Computed properties of Rb3KTe2 (P-4m2)

This crystal was modelled from Rb3KS2 (P-4m2) by replacing S by Te.

VASP relaxed the cell in HSE06, with PBE PAW potentials (K_sv, Rb_sv, Te_GW), a 450 eV cutoff, Gaussian smearing of 0.02 eV, 25% exact exchange screened at 0.2 1/Å. A copy was also relaxed with r2SCAN (VASP) and the machine-learned potential PET-MAD-S 1.6.

Computing times, on virtual CPUs of a shared Intel Xeon server
Method | k-points | One run
HSE06 (VASP) | 4×4×3 | not given
r2SCAN (VASP) | 4×4×3 | not given
MS2 (GPAW) | 4×4×3 | 95 s on 2 CPUs
TASK (VASP) | 4×4×3 | not given
HSEsol (VASP) | 3×3×2 | not given
PET-MAD-S 1.6 | n/a | under 1 s on 1 CPU
One run is the wall time to compute the 6-atom cell from scratch, at fixed geometry with those k-points, plus any analysis of its bands, orbitals and charges, which differs between methods.

Spin-orbit coupling is left out of the properties listed below, though the crystal holds Te.

Property | HSE06 | r2SCAN | PET-MAD-S 1.6
Band gap (eV) | 2.67 | 2.30 | n/a
Formation energy (eV/atom) | −1.121 | −1.210 | −1.231
Volume per atom (Å³) | 50.71 | 50.66 | 50.05
Bulk modulus (GPa) | n/a | n/a | 13
Harmonic-mean electron mass (m_e) | n/a | 0.317 | n/a
Shear modulus (GPa) | n/a | n/a | 6

In HSE06 the gap is indirect; the valence edge is mainly Te p; the conduction edge is mainly Te s and Rb s. TASK in the program VASP disagrees on the band gap, giving 4.43 eV.

At 0 K, PBEsol in the program Quantum ESPRESSO finds no imaginary vibration at the zone centre.

{"space_group": "P-4m2 (No. 115)", "abc_angstrom": [5.992, 5.992, 8.475], "angles": [90, 90, 90], "sites": [["Te", "2g", 0, 0.5, 0.2554], ["K", "1d", 0, 0, 0.5], ["Rb", "1a", 0, 0, 0], ["Rb", "1b", 0.5, 0.5, 0], ["Rb", "1c", 0.5, 0.5, 0.5]]}